Crystal record: CaAl3Ge (P1)

The starting structure is a calculated one from the Alexandria database (agm005805762).

Our DFT code relaxed the cell in PBEsol, with our DFT code's soft PAW datasets, plane waves to 420 eV, Gaussian smearing of 0.1 eV. A copy was also relaxed with the machine-learned potential PET-OMAD-S.

Computing times, on virtual CPUs of a shared AMD EPYC server
Method | k-points | One run
PBEsol (our DFT code) | 10×10×7 | 86 s on 1 CPU
r2SCAN (our DFT code) | 10×10×7 | 89 s on 1 CPU
r2SCAN-L (VASP) | 10×10×7 | not given
HSE06 (our DFT code) | 10×10×7 | 87 s on 6 CPUs
PET-OMAD-S | n/a | under 1 s on 1 CPU
One run is the wall time to compute the 5-atom cell from scratch, at fixed geometry with those k-points, plus any analysis of its bands, orbitals and charges, which differs between methods.

The relaxed crystal lies within 0.1 Å of the higher symmetry Cm. In a test of crystals so near a higher symmetry, about one in twenty had stopped over 1 meV per atom short of its minimum. The density of states is a broadened average over interpolated bands, and can be 20% or more from the value at the Fermi level itself.

The crystal is triclinic (P1). Its primitive cell in fractional coordinates:
a, b, c = 4.149, 4.366, 6.3 Å; α, β, γ = 110.69°, 107.82°, 90°
Al 0.3883 0.3836 0.7683
Al 0.2481 0.7515 0.5086
Al 0.756 0.2439 0.4886
Ca 0.0019 0.0003 0.0021
Ge 0.6059 0.6082 0.22

Property | PBEsol | PET-OMAD-S
Formation energy (eV/atom) | −0.244 | −0.242
Bulk modulus (GPa) | 59 | 58
Density of states within 0.4 eV of E_F (states/eV per atom) | 0.42 | n/a
Shear modulus (GPa) | 8 | 12

TM in the program VASP has no result, as its relaxation didn't settle in 14 steps.

At 0 K, PBEsol finds no imaginary vibration at the zone centre. The hybrid HSE06 in our DFT code relaxes the crystal into a higher symmetry, or very nearly so.